Relaxed structures: LaPt2Zn2

In LaPt2Zn2, every Pt atom was replaced by Co, Pd or Ir. Each began in the structure of LaPt2Zn2, and the atoms and the lattice relaxed within its symmetry.

LaPt2Zn2 (I4/mmm), relaxed in PBEsol (our DFT code):
{"group": "I4/mmm", "cell": {"a": 3.975, "c": 11.963}, "sites": [["La", "2a", 0, 0, 0], ["Pt", "4e", 0, 0, 0.3872], ["Zn", "4d", 0, 0.5, 0.25]]}

LaPt2Zn2 (I4/mmm), relaxed in N12 (VASP):
{"group": "I4/mmm", "cell": {"a": 4.012, "c": 11.855}, "sites": [["La", "2a", 0, 0, 0], ["Pt", "4e", 0, 0, 0.3867], ["Zn", "4d", 0, 0.5, 0.25]]}

LaPt2Zn2 (I4/mmm), relaxed in HSE06 (our DFT code):
{"group": "I4/mmm", "cell": {"a": 4.043, "c": 11.994}, "sites": [["La", "2a", 0, 0, 0], ["Pt", "4e", 0, 0, 0.3864], ["Zn", "4d", 0, 0.5, 0.25]]}

LaPt2Zn2 (I4/mmm), relaxed in vdW-DF2 (SIESTA):
{"group": "I4/mmm", "cell": {"a": 4.112, "c": 12.629}, "sites": [["La", "2a", 0, 0, 0], ["Pt", "4e", 0, 0, 0.387], ["Zn", "4d", 0, 0.5, 0.25]]}

LaCo2Zn2 (I4/mmm), relaxed in PBEsol (our DFT code):
{"group": "I4/mmm", "cell": {"a": 3.992, "c": 10.187}, "sites": [["Co", "4e", 0, 0, 0.3928], ["La", "2a", 0, 0, 0], ["Zn", "4d", 0, 0.5, 0.25]]}

LaCo2Zn2 (I4/mmm), relaxed in HSE06 (our DFT code) (doubtful: a missing or small moment may come from starting with too little spin, or none):
{"group": "I4/mmm", "cell": {"a": 4.061, "c": 10.196}, "sites": [["Co", "4e", 0, 0, 0.3954], ["La", "2a", 0, 0, 0], ["Zn", "4d", 0, 0.5, 0.25]]}

LaPd2Zn2 (I4/mmm), relaxed in PBEsol (our DFT code):
{"group": "I4/mmm", "cell": {"a": 4.052, "c": 11.502}, "sites": [["La", "2a", 0, 0, 0], ["Pd", "4e", 0, 0, 0.3846], ["Zn", "4d", 0, 0.5, 0.25]]}

LaPd2Zn2 (I4/mmm), relaxed in HSE06 (our DFT code):
{"group": "I4/mmm", "cell": {"a": 4.068, "c": 11.898}, "sites": [["La", "2a", 0, 0, 0], ["Pd", "4e", 0, 0, 0.3852], ["Zn", "4d", 0, 0.5, 0.25]]}

LaIr2Zn2 (I4/mmm), relaxed in r2SCAN (our DFT code):
{"group": "I4/mmm", "cell": {"a": 4.184, "c": 10.832}, "sites": [["Ir", "4e", 0, 0, 0.3864], ["La", "2a", 0, 0, 0], ["Zn", "4d", 0, 0.5, 0.25]]}

LaIr2Zn2 (I4/mmm), relaxed in PBEsol (our DFT code):
{"group": "I4/mmm", "cell": {"a": 4.143, "c": 10.806}, "sites": [["Ir", "4e", 0, 0, 0.3866], ["La", "2a", 0, 0, 0], ["Zn", "4d", 0, 0.5, 0.25]]}

LaIr2Zn2 (I4/mmm), relaxed in N12 (VASP):
{"group": "I4/mmm", "cell": {"a": 4.137, "c": 10.864}, "sites": [["Ir", "4e", 0, 0, 0.3873], ["La", "2a", 0, 0, 0], ["Zn", "4d", 0, 0.5, 0.25]]}

LaIr2Zn2 (I4/mmm), relaxed in HSE06 (our DFT code):
{"group": "I4/mmm", "cell": {"a": 4.184, "c": 10.91}, "sites": [["Ir", "4e", 0, 0, 0.3879], ["La", "2a", 0, 0, 0], ["Zn", "4d", 0, 0.5, 0.25]]}

LaIr2Zn2 (I4/mmm), relaxed in vdW-DF2 (SIESTA):
{"group": "I4/mmm", "cell": {"a": 4.248, "c": 11.391}, "sites": [["Ir", "4e", 0, 0, 0.3879], ["La", "2a", 0, 0, 0], ["Zn", "4d", 0, 0.5, 0.25]]}

LaCo2Zn2 (I4/mmm), held on the lattice of LaPt2Zn2, spin-polarized, relaxed in r2SCAN (our DFT code):
{"group": "I4/mmm", "cell": {"a": 4.048, "c": 11.853}, "sites": [["Co", "4e", 0, 0, 0.4023], ["La", "2a", 0, 0, 0], ["Zn", "4d", 0, 0.5, 0.25]]}

LaCo2Zn2 (I4/mmm), held on the lattice of LaPt2Zn2, spin-polarized, relaxed in PBEsol (our DFT code):
{"group": "I4/mmm", "cell": {"a": 3.975, "c": 11.963}, "sites": [["Co", "4e", 0, 0, 0.4001], ["La", "2a", 0, 0, 0], ["Zn", "4d", 0, 0.5, 0.25]]}

LaCo2Zn2 (I4/mmm), held on the lattice of LaPt2Zn2, spin-polarized, relaxed in HSE06 (our DFT code):
{"group": "I4/mmm", "cell": {"a": 4.043, "c": 11.996}, "sites": [["Co", "4e", 0, 0, 0.4039], ["La", "2a", 0, 0, 0], ["Zn", "4d", 0, 0.5, 0.25]]}
